Relaxed structures: Pd5Ag3

Films of Pd5Ag3 with (110) faces were cut to different thicknesses. Each has the bulk's composition, and bare surfaces. Indices refer to the conventional cell of the ordered crystal (Fmmm). On the cubic axes of the simpler crystal in which Pd and Ag aren't told apart, (110) is of the type {111}. The in-plane lattice was held at the bulk's, and all atoms relaxed.

Pd5Ag3 (Fmmm), relaxed in r2SCAN:
{"group": "Fmmm", "cell": {"a": 5.578, "b": 8.095, "c": 11.139}, "sites": [["Ag", "4b", 0, 0, 0.5], ["Ag", "8i", 0, 0, 0.2485], ["Pd", "4a", 0, 0, 0], ["Pd", "16j", 0.25, 0.25, 0.1238]]}

The (110) surface of Pd5Ag3 (Fmmm), 4.5 Å film, relaxed in r2SCAN:
16
Lattice="4.9153 0 0 0 11.139 0 0 0 15.2745" pbc="T T F"
Ag 1.593 0 6.332
Ag 1.595 2.817 6.431
Ag 1.595 8.322 6.431
Pd 4.048 1.41 6.491
Pd 4.048 9.729 6.491
Pd 4.063 4.223 6.596
Pd 1.627 5.57 6.597
Pd 4.063 6.916 6.596
Pd 3.15 0 8.677
Pd 0.714 1.347 8.678
Pd 0.714 9.793 8.678
Ag 3.182 2.753 8.843
Pd 0.729 4.159 8.783
Pd 0.729 6.98 8.783
Ag 3.182 8.386 8.843
Ag 3.184 5.57 8.943

The (110) surface of Pd5Ag3 (Fmmm), 4.5 Å film, relaxed in PBEsol:
16
Lattice="4.8617 0 0 0 11.0456 0 0 0 15.2745" pbc="T T F"
Ag 1.575 0 6.346
Ag 1.579 2.791 6.443
Ag 1.579 8.255 6.443
Pd 4.003 1.396 6.505
Pd 4.003 9.649 6.505
Pd 4.015 4.184 6.6
Pd 1.606 5.523 6.601
Pd 4.015 6.861 6.6
Pd 3.119 0 8.673
Pd 0.709 1.338 8.675
Pd 0.709 9.707 8.675
Ag 3.146 2.732 8.832
Pd 0.722 4.126 8.77
Pd 0.722 6.919 8.77
Ag 3.146 8.314 8.832
Ag 3.15 5.523 8.928

The (110) surface of Pd5Ag3 (Fmmm), 6.8 Å film, relaxed in r2SCAN:
24
Lattice="4.9153 0 0 0 11.139 0 0 0 17.5491" pbc="T T F"
Ag 1.642 0 6.438
Ag 1.632 2.809 6.413
Ag 1.632 8.33 6.413
Pd 4.105 1.393 6.529
Pd 4.117 4.207 6.506
Pd 1.642 5.57 6.51
Pd 4.117 6.932 6.506
Pd 4.105 9.746 6.529
Pd 3.185 0 8.775
Pd 0.727 1.381 8.775
Ag 3.185 2.777 8.775
Pd 0.727 4.177 8.775
Ag 3.185 5.57 8.775
Pd 0.727 6.962 8.775
Ag 3.185 8.362 8.775
Pd 0.727 9.758 8.775
Pd 2.265 1.393 11.02
Pd 2.252 4.207 11.043
Pd 4.728 5.57 11.039
Pd 2.252 6.932 11.043
Pd 2.265 9.746 11.02
Ag 4.727 0 11.111
Ag 4.737 2.809 11.136
Ag 4.737 8.33 11.136

The (110) surface of Pd5Ag3 (Fmmm), 6.8 Å film, relaxed in PBEsol:
24
Lattice="4.8617 0 0 0 11.0456 0 0 0 17.5491" pbc="T T F"
Ag 1.604 2.783 6.436
Ag 1.604 8.262 6.436
Ag 1.611 0 6.456
Pd 4.058 4.17 6.522
Pd 1.61 5.523 6.534
Pd 4.058 6.876 6.522
Pd 4.046 1.381 6.551
Pd 4.046 9.665 6.551
Pd 3.15 0 8.775
Pd 0.719 1.368 8.775
Ag 3.15 2.756 8.775
Pd 0.719 4.141 8.775
Ag 3.15 5.523 8.775
Pd 0.719 6.905 8.775
Ag 3.15 8.29 8.775
Pd 0.719 9.677 8.775
Pd 2.254 1.381 10.998
Pd 2.242 4.17 11.027
Pd 4.69 5.523 11.015
Pd 2.242 6.876 11.027
Pd 2.254 9.665 10.998
Ag 4.688 0 11.093
Ag 4.696 2.783 11.113
Ag 4.696 8.262 11.113

The (110) surface of Pd5Ag3 (Fmmm), 9.1 Å film, relaxed in r2SCAN:
32
Lattice="4.9153 0 0 0 11.139 0 0 0 19.8236" pbc="T T F"
Ag 1.636 0 6.396
Ag 1.63 2.816 6.399
Ag 1.63 8.323 6.399
Pd 4.1 1.399 6.509
Pd 4.119 4.215 6.513
Pd 1.656 5.57 6.542
Pd 4.119 6.924 6.513
Pd 4.1 9.74 6.509
Pd 3.185 0 8.735
Pd 0.749 1.382 8.741
Pd 0.749 9.757 8.741
Ag 3.192 2.779 8.755
Pd 0.744 4.182 8.791
Ag 3.209 5.57 8.809
Pd 0.744 6.957 8.791
Ag 3.192 8.36 8.755
Ag 4.752 0 11.015
Pd 2.302 1.387 11.033
Pd 2.302 9.752 11.033
Ag 4.77 2.791 11.069
Pd 2.298 4.188 11.083
Pd 4.776 5.57 11.089
Pd 2.298 6.951 11.083
Ag 4.77 8.348 11.069
Pd 1.39 0 13.282
Pd 3.843 1.354 13.311
Pd 3.861 4.17 13.314
Pd 3.861 6.969 13.314
Pd 3.843 9.785 13.311
Ag 1.417 2.753 13.425
Ag 1.411 5.57 13.428
Ag 1.417 8.386 13.425

The (110) surface of Pd5Ag3 (Fmmm), 9.1 Å film, relaxed in PBEsol:
32
Lattice="4.8617 0 0 0 11.0456 0 0 0 19.8236" pbc="T T F"
Ag 1.61 0 6.428
Ag 1.604 2.791 6.437
Ag 1.604 8.255 6.437
Pd 4.046 1.386 6.542
Pd 4.063 4.177 6.544
Pd 4.063 6.869 6.544
Pd 4.046 9.659 6.542
Pd 1.628 5.523 6.572
Pd 3.149 0 8.747
Pd 0.739 1.369 8.751
Ag 3.154 2.757 8.768
Pd 0.733 4.148 8.802
Ag 3.171 5.523 8.818
Pd 0.733 6.897 8.802
Ag 3.154 8.288 8.768
Pd 0.739 9.677 8.751
Ag 4.704 0 11.005
Pd 2.28 1.375 11.022
Pd 2.28 9.671 11.022
Ag 4.721 2.766 11.055
Pd 2.275 4.154 11.072
Pd 4.726 5.523 11.077
Pd 2.275 6.891 11.072
Ag 4.721 8.28 11.055
Pd 1.386 0 13.252
Pd 3.812 1.346 13.28
Pd 3.829 4.136 13.282
Pd 3.829 6.909 13.282
Pd 3.812 9.7 13.28
Ag 1.41 2.732 13.387
Ag 1.404 5.523 13.396
Ag 1.41 8.313 13.387

The (110) surface of Pd5Ag3 (Fmmm), 11.4 Å film, relaxed in r2SCAN:
40
Lattice="4.9153 0 0 0 11.139 0 0 0 22.0982" pbc="T T F"
Ag 1.646 0 6.402
Ag 1.629 2.813 6.385
Ag 1.629 8.326 6.385
Pd 4.102 1.392 6.51
Pd 4.112 4.21 6.486
Pd 1.646 5.57 6.51
Pd 4.112 6.929 6.486
Pd 4.102 9.747 6.51
Pd 0.76 1.377 8.742
Ag 3.196 2.774 8.743
Ag 3.196 8.365 8.743
Pd 0.76 9.762 8.742
Pd 3.202 0 8.758
Pd 0.745 4.182 8.763
Ag 3.208 5.57 8.772
Pd 0.745 6.957 8.763
Ag 4.777 0 11.049
Pd 2.319 1.378 11.049
Ag 4.777 2.793 11.049
Pd 2.319 4.187 11.049
Pd 4.777 5.57 11.049
Pd 2.319 6.952 11.049
Ag 4.777 8.346 11.049
Pd 2.319 9.761 11.049
Pd 1.437 0 13.34
Pd 3.894 4.182 13.335
Ag 1.43 5.57 13.326
Pd 3.894 6.957 13.335
Pd 3.878 1.377 13.357
Ag 1.443 2.774 13.355
Ag 1.443 8.365 13.355
Pd 3.878 9.762 13.357
Pd 0.537 1.392 15.589
Pd 0.527 4.21 15.612
Pd 2.993 5.57 15.588
Pd 0.527 6.929 15.612
Pd 0.537 9.747 15.589
Ag 2.992 0 15.696
Ag 3.009 2.813 15.713
Ag 3.009 8.326 15.713

The (110) surface of Pd5Ag3 (Fmmm), 11.4 Å film, relaxed in PBEsol:
40
Lattice="4.8617 0 0 0 11.0456 0 0 0 22.0982" pbc="T T F"
Ag 1.617 0 6.445
Ag 1.602 2.787 6.436
Ag 1.602 8.259 6.436
Pd 4.055 4.172 6.527
Pd 4.055 6.873 6.527
Pd 4.046 1.38 6.554
Pd 1.616 5.523 6.553
Pd 4.046 9.665 6.554
Pd 3.162 0 8.78
Pd 0.748 1.365 8.765
Ag 3.156 2.753 8.768
Pd 0.731 4.147 8.786
Ag 3.168 5.523 8.793
Pd 0.731 6.899 8.786
Ag 3.156 8.293 8.768
Pd 0.748 9.68 8.765
Ag 4.725 0 11.049
Pd 2.294 1.365 11.049
Ag 4.725 2.768 11.049
Pd 2.294 4.153 11.049
Pd 4.725 5.523 11.049
Pd 2.294 6.892 11.049
Ag 4.725 8.278 11.049
Pd 2.294 9.68 11.049
Pd 1.426 0 13.318
Pd 3.84 1.365 13.333
Ag 1.432 2.753 13.33
Pd 3.857 4.147 13.312
Ag 1.42 5.523 13.305
Pd 3.857 6.899 13.312
Ag 1.432 8.293 13.33
Pd 3.84 9.68 13.333
Pd 0.542 1.38 15.544
Pd 2.973 5.523 15.545
Pd 0.542 9.665 15.544
Pd 0.533 4.172 15.571
Pd 0.533 6.873 15.571
Ag 2.971 0 15.653
Ag 2.986 2.787 15.662
Ag 2.986 8.259 15.662
